Trigonal GeC3Si12 from first principles

GeC3Si12 was modelled from GeSi3 (R-3; itself made from Si by substitution) by replacing 75% of the Ge by C in an ordered pattern.

GPAW relaxed the cell in PBE, with GPAW's PBE PAW data sets, plane waves to 500 eV, Gaussian smearing of 0.1 eV. A copy was also relaxed with the machine-learned potential PET-MAD-S 1.6.

Computing times, on virtual CPUs of a shared server
Method | k-points | One run
PBE (GPAW) | 5×5×5 | 2.1 min on 2 CPUs
PET-MAD-S 1.6 | n/a | under 1 s on 1 CPU
One run is the wall time to compute the 16-atom cell from scratch, at fixed geometry with those k-points, plus any analysis of its bands, orbitals and charges, which differs between methods.

The density of states is a broadened average over interpolated bands, and can be 20% or more from the value at the Fermi level itself. The formation energy's elemental references include diamond-cubic C.

Property | Method and value
Formation energy (eV/atom) | PBE gives 0.337, PET-MAD-S 1.6 gives 0.402
Volume per atom (Å³) | PBE gives 14.91, PET-MAD-S 1.6 gives 14.68
Bulk modulus (GPa) | PET-MAD-S 1.6 gives 115
Density of states within 0.4 eV of E_F (states/eV per atom) | PBE gives 0.15

It has no band gap in PBE, and the states at the Fermi level are mainly Si p and Si s. The tight-binding model GFN1-xTB disagrees on the volume per atom, giving 16.00 Å³.

At 0 K, PET-MAD-S 1.6 finds no imaginary vibration at the zone centre. In PBE it is unstable against its elements.

data_GeC3Si12
_symmetry_space_group_name_H-M 'R3'
_symmetry_Int_Tables_number 146
_cell_length_a 8.577
_cell_length_b 8.577
_cell_length_c 11.237
_cell_angle_alpha 90
_cell_angle_beta 90
_cell_angle_gamma 120
loop_
_atom_site_label
_atom_site_fract_x
_atom_site_fract_y
_atom_site_fract_z
Si1 0.4284 0.3152 0.2144
Si2 0.1035 0.6524 0.049
Si3 0.084 0.3823 0.29
Si4 0.2317 0.0285 0.117
C1 0 0 0.9269
C2 0 0 0.4063
Ge1 0 0 0.5875
C3 0 0 0.0683